Relaxed structures: Pd8Ge3Si

Hydrostatic pressure was applied to Pd8Ge3Si. The atoms and the lattice relaxed at each pressure.

Pd8Ge3Si (Pmm2), unstable to distortion according to a learned potential, relaxed in LDA (SIESTA):
{"group": "Pmm2", "cell": {"a": 4.295, "b": 5.478, "c": 7.215}, "sites": [["Ge", "1a", 0, 0, 0.3244], ["Ge", "1c", 0.5, 0, 0.8255], ["Ge", "1d", 0.5, 0.5, 0.1734], ["Pd", "1a", 0, 0, 0.6603], ["Pd", "1b", 0, 0.5, 0.3471], ["Pd", "1c", 0.5, 0, 0.1621], ["Pd", "1d", 0.5, 0.5, 0.8325], ["Pd", "2g", 0, 0.2522, 0.9963], ["Pd", "2h", 0.5, 0.2509, 0.5021], ["Si", "1b", 0, 0.5, 0.6781]]}

Pd8Ge3Si (Pmm2), at 4 GPa, relaxed in r2SCAN (VASP):
{"group": "Pmm2", "cell": {"a": 4.332, "b": 5.583, "c": 7.173}, "sites": [["Ge", "1a", 0, 0, 0.3212], ["Ge", "1c", 0.5, 0, 0.8216], ["Ge", "1d", 0.5, 0.5, 0.1772], ["Pd", "1a", 0, 0, 0.6584], ["Pd", "1b", 0, 0.5, 0.3488], ["Pd", "1c", 0.5, 0, 0.1597], ["Pd", "1d", 0.5, 0.5, 0.8353], ["Pd", "2g", 0, 0.2525, 0.9963], ["Pd", "2h", 0.5, 0.2508, 0.5017], ["Si", "1b", 0, 0.5, 0.6817]]}

Pd8Ge3Si (Pmm2), at 4 GPa, relaxed in PBEsol (VASP):
{"group": "Pmm2", "cell": {"a": 4.288, "b": 5.503, "c": 7.19}, "sites": [["Ge", "1a", 0, 0, 0.3242], ["Ge", "1c", 0.5, 0, 0.8249], ["Ge", "1d", 0.5, 0.5, 0.1739], ["Pd", "1a", 0, 0, 0.6603], ["Pd", "1b", 0, 0.5, 0.3463], ["Pd", "1c", 0.5, 0, 0.1618], ["Pd", "1d", 0.5, 0.5, 0.8333], ["Pd", "2g", 0, 0.2521, 0.9967], ["Pd", "2h", 0.5, 0.2508, 0.5018], ["Si", "1b", 0, 0.5, 0.6782]]}

Pd8Ge3Si (Pmm2), at 4 GPa, relaxed in LDA (SIESTA):
{"group": "Pmm2", "cell": {"a": 4.251, "b": 5.429, "c": 7.211}, "sites": [["Ge", "1a", 0, 0, 0.3269], ["Ge", "1c", 0.5, 0, 0.828], ["Ge", "1d", 0.5, 0.5, 0.1709], ["Pd", "1a", 0, 0, 0.6618], ["Pd", "1b", 0, 0.5, 0.3451], ["Pd", "1c", 0.5, 0, 0.1637], ["Pd", "1d", 0.5, 0.5, 0.831], ["Pd", "2g", 0, 0.252, 0.9966], ["Pd", "2h", 0.5, 0.2509, 0.502], ["Si", "1b", 0, 0.5, 0.6754]]}

Pd8Ge3Si (Pmm2), at 8 GPa, relaxed in r2SCAN (VASP):
{"group": "Pmm2", "cell": {"a": 4.286, "b": 5.517, "c": 7.183}, "sites": [["Ge", "1a", 0, 0, 0.3243], ["Ge", "1c", 0.5, 0, 0.8249], ["Ge", "1d", 0.5, 0.5, 0.1739], ["Pd", "1a", 0, 0, 0.6603], ["Pd", "1b", 0, 0.5, 0.3462], ["Pd", "1c", 0.5, 0, 0.1618], ["Pd", "1d", 0.5, 0.5, 0.8334], ["Pd", "2g", 0, 0.2522, 0.9967], ["Pd", "2h", 0.5, 0.2508, 0.5018], ["Si", "1b", 0, 0.5, 0.6782]]}

Pd8Ge3Si (Pmm2), at 8 GPa, relaxed in PBEsol (VASP):
{"group": "Pmm2", "cell": {"a": 4.245, "b": 5.452, "c": 7.192}, "sites": [["Ge", "1a", 0, 0, 0.3269], ["Ge", "1c", 0.5, 0, 0.8277], ["Ge", "1d", 0.5, 0.5, 0.1712], ["Pd", "1a", 0, 0, 0.6619], ["Pd", "1b", 0, 0.5, 0.3442], ["Pd", "1c", 0.5, 0, 0.1635], ["Pd", "1d", 0.5, 0.5, 0.8316], ["Pd", "2g", 0, 0.252, 0.997], ["Pd", "2h", 0.5, 0.2508, 0.5018], ["Si", "1b", 0, 0.5, 0.6752]]}

Pd8Ge3Si (Pmm2), at 8 GPa, relaxed in LDA (SIESTA):
{"group": "Pmm2", "cell": {"a": 4.213, "b": 5.388, "c": 7.204}, "sites": [["Ge", "1a", 0, 0, 0.329], ["Ge", "1c", 0.5, 0, 0.8302], ["Ge", "1d", 0.5, 0.5, 0.1687], ["Pd", "1a", 0, 0, 0.6631], ["Pd", "1b", 0, 0.5, 0.3433], ["Pd", "1c", 0.5, 0, 0.1651], ["Pd", "1d", 0.5, 0.5, 0.8297], ["Pd", "2g", 0, 0.2519, 0.9969], ["Pd", "2h", 0.5, 0.2508, 0.502], ["Si", "1b", 0, 0.5, 0.6729]]}

Pd8Ge3Si (Pmm2), at 16 GPa, relaxed in r2SCAN (VASP):
{"group": "Pmm2", "cell": {"a": 4.22, "b": 5.421, "c": 7.17}, "sites": [["Ge", "1a", 0, 0, 0.3276], ["Ge", "1c", 0.5, 0, 0.8283], ["Ge", "1d", 0.5, 0.5, 0.1706], ["Pd", "1a", 0, 0, 0.6623], ["Pd", "1b", 0, 0.5, 0.3434], ["Pd", "1c", 0.5, 0, 0.1639], ["Pd", "1d", 0.5, 0.5, 0.8315], ["Pd", "2g", 0, 0.2519, 0.9972], ["Pd", "2h", 0.5, 0.2509, 0.5019], ["Si", "1b", 0, 0.5, 0.6743]]}

Pd8Ge3Si (Pmm2), at 16 GPa, relaxed in PBEsol (VASP):
{"group": "Pmm2", "cell": {"a": 4.183, "b": 5.369, "c": 7.17}, "sites": [["Ge", "1a", 0, 0, 0.3299], ["Ge", "1c", 0.5, 0, 0.8307], ["Ge", "1d", 0.5, 0.5, 0.1682], ["Pd", "1a", 0, 0, 0.6638], ["Pd", "1b", 0, 0.5, 0.3417], ["Pd", "1c", 0.5, 0, 0.1655], ["Pd", "1d", 0.5, 0.5, 0.8299], ["Pd", "2g", 0, 0.2518, 0.9974], ["Pd", "2h", 0.5, 0.2508, 0.5018], ["Si", "1b", 0, 0.5, 0.6718]]}

Pd8Ge3Si (Pmm2), at 16 GPa, relaxed in LDA (SIESTA):
{"group": "Pmm2", "cell": {"a": 4.162, "b": 5.316, "c": 7.164}, "sites": [["Ge", "1a", 0, 0, 0.3308], ["Ge", "1c", 0.5, 0, 0.832], ["Ge", "1d", 0.5, 0.5, 0.167], ["Pd", "1a", 0, 0, 0.6643], ["Pd", "1b", 0, 0.5, 0.3417], ["Pd", "1c", 0.5, 0, 0.1661], ["Pd", "1d", 0.5, 0.5, 0.8288], ["Pd", "2g", 0, 0.2518, 0.9974], ["Pd", "2h", 0.5, 0.2508, 0.5019], ["Si", "1b", 0, 0.5, 0.6709]]}
